Crystal record: Y2TaNb3Ge4 (C222)

Y2TaNb3Ge4 was derived from YTa2Ge2 (I4/mmm) by replacing 75% of the Ta by Nb in an ordered pattern.

r2SCAN: meta-GGA DFT (VASP), gave the structure
PBEsol: plane-wave DFT (GPAW), relaxed for itself
PET-OMAD-S: machine-learned potential, relaxed for itself
SOGGA: plane-wave DFT (VASP), at the r2SCAN geometry

Computing times, on virtual CPUs of a shared Intel Xeon server
Method | k-points | One run
r2SCAN (VASP) | 6×6×6 | not given
r2SCAN (GPAW) | 6×6×6 | 4 min on 8 CPUs
PBEsol (GPAW) | 6×6×6 | 4 min on 2 CPUs
SOGGA (VASP) | 6×6×6 | not given
PET-OMAD-S | n/a | under 1 s on 1 CPU
One run is the wall time to compute the 10-atom cell from scratch, at fixed geometry with those k-points, plus any analysis of its bands, orbitals and charges, which differs between methods.

SOGGA is a GGA for solids, which keeps the gradient expansion to second order. The density of states is a broadened average over interpolated bands, and can be 20% or more from the value at the Fermi level itself. The k-mesh alone can make changes of about 3% in the density of states, so its trend here is hardly resolved.

The crystal is orthorhombic (C222). Its primitive cell in extended XYZ format, in Å:
10
Lattice="4.0312 4.0312 0 4.0305 -4.0305 0 -2.0156 -2.0156 -5.9931" pbc="T T T"
Ge 2.019 -2.015 -1.233
Ge 6.042 -2.015 -1.233
Ge 4.03 -4.027 -4.76
Ge 4.031 -0.004 -4.76
Y 0 0 0
Y 4.031 0 0
Nb 2.015 -4.031 -2.997
Nb 2.015 0 -2.997
Nb 0 -2.015 -2.997
Ta 4.031 -2.015 -2.997

Property | r2SCAN | PBEsol | PET-OMAD-S | SOGGA
Formation energy (eV/atom) | −0.675 | −0.642 | −0.643 | n/a
Volume per atom (Å³) | 19.47 | 19.00 | 19.05 | n/a
Bulk modulus (GPa) | n/a | n/a | 125 | n/a
Density of states within 0.4 eV of E_F (states/eV per atom) | 0.30 | 0.33 | n/a | 0.34

It has no band gap in r2SCAN, and the states at the Fermi level are mainly Nb d and Y d.

At 0 K, PET-OMAD-S finds no imaginary vibration in a supercell of 80 atoms.